Relaxed structures: Pd3CuGa2

Films of Pd3CuGa2 were cut with (110) or (101) faces. Each has the bulk's composition, and bare surfaces. Indices refer to the conventional cell of the ordered crystal (P4/mmm). On the cubic axes of the simpler crystal in which Cu and Ga aren't told apart, (110) is of the type {110} and (101) is of the type {310}. The in-plane lattice was held at the bulk's, and all atoms relaxed.

The (110) surface of Pd3CuGa2 (P4/mmm), 8.8 Å film, relaxed in r2SCAN:
24
Lattice="8.5512 0 0 0 4.4349 0 0 0 19.6325" pbc="T T F"
Ga 1.539 0 6.313
Ga 7.012 0 6.313
Cu 4.276 0 6.508
Pd 2.82 2.217 6.591
Pd 5.731 2.217 6.591
Pd 0 2.217 6.653
Pd 0 0 8.744
Pd 2.846 0 8.704
Pd 5.705 0 8.704
Ga 1.518 2.217 8.728
Cu 4.276 2.217 8.735
Ga 7.033 2.217 8.728
Ga 1.518 0 10.905
Cu 4.276 0 10.897
Ga 7.033 0 10.905
Pd 0 2.217 10.888
Pd 2.846 2.217 10.928
Pd 5.705 2.217 10.928
Pd 0 0 12.979
Pd 2.82 0 13.042
Pd 5.731 0 13.042
Cu 4.276 2.217 13.124
Ga 1.539 2.217 13.319
Ga 7.012 2.217 13.319

The (110) surface of Pd3CuGa2 (P4/mmm), 8.8 Å film, relaxed in PBEsol:
24
Lattice="8.4759 0 0 0 4.4217 0 0 0 19.6325" pbc="T T F"
Ga 1.528 0 6.328
Ga 6.948 0 6.328
Cu 4.238 0 6.503
Pd 2.807 2.211 6.61
Pd 5.669 2.211 6.61
Pd 0 2.211 6.666
Pd 0 0 8.738
Pd 2.825 0 8.697
Pd 5.651 0 8.697
Ga 1.507 2.211 8.739
Ga 6.969 2.211 8.739
Cu 4.238 2.211 8.756
Ga 1.507 0 10.894
Cu 4.238 0 10.877
Ga 6.969 0 10.894
Pd 0 2.211 10.895
Pd 2.825 2.211 10.936
Pd 5.651 2.211 10.936
Pd 0 0 12.966
Pd 2.807 0 13.023
Pd 5.669 0 13.023
Cu 4.238 2.211 13.13
Ga 1.528 2.211 13.305
Ga 6.948 2.211 13.305

The (101) surface of Pd3CuGa2 (P4/mmm), 11.7 Å film, relaxed in r2SCAN:
24
Lattice="9.108 0 0 0 3.136 0 0 0 23.753" pbc="T T F"
Pd 5.285 0 6.648
Ga 0.85 1.568 6.613
Cu 3.347 1.568 7.378
Pd 8.06 0 7.494
Ga 6.127 1.568 8.348
Pd 1.628 0 8.519
Pd 4.281 0 9.368
Ga 8.868 1.568 9.418
Pd 6.909 0 10.448
Cu 2.413 1.568 10.462
Pd 0.47 0 11.339
Ga 4.935 1.568 11.305
Pd 3.183 0 12.414
Ga 7.827 1.568 12.448
Pd 5.852 0 13.305
Cu 1.24 1.568 13.291
Ga 3.894 1.568 14.335
Pd 8.481 0 14.385
Pd 2.025 0 15.234
Ga 6.634 1.568 15.405
Pd 4.701 0 16.259
Cu 0.307 1.568 16.375
Pd 7.476 0 17.105
Ga 2.803 1.568 17.14

The (101) surface of Pd3CuGa2 (P4/mmm), 11.7 Å film, relaxed in PBEsol:
24
Lattice="9.0342 0 0 0 3.1266 0 0 0 23.753" pbc="T T F"
Ga 0.851 1.563 6.628
Pd 5.244 0 6.667
Cu 3.323 1.563 7.398
Pd 7.991 0 7.511
Ga 6.075 1.563 8.365
Pd 1.614 0 8.536
Pd 4.241 0 9.38
Ga 8.8 1.563 9.434
Pd 6.856 0 10.447
Cu 2.393 1.563 10.465
Pd 0.472 0 11.348
Ga 4.895 1.563 11.31
Pd 3.152 0 12.405
Ga 7.763 1.563 12.443
Pd 5.802 0 13.306
Cu 1.231 1.563 13.288
Ga 3.858 1.563 14.319
Pd 8.417 0 14.373
Pd 2.009 0 15.217
Ga 6.583 1.563 15.388
Pd 4.667 0 16.242
Cu 0.301 1.563 16.355
Pd 7.414 0 17.086
Ga 2.773 1.563 17.125
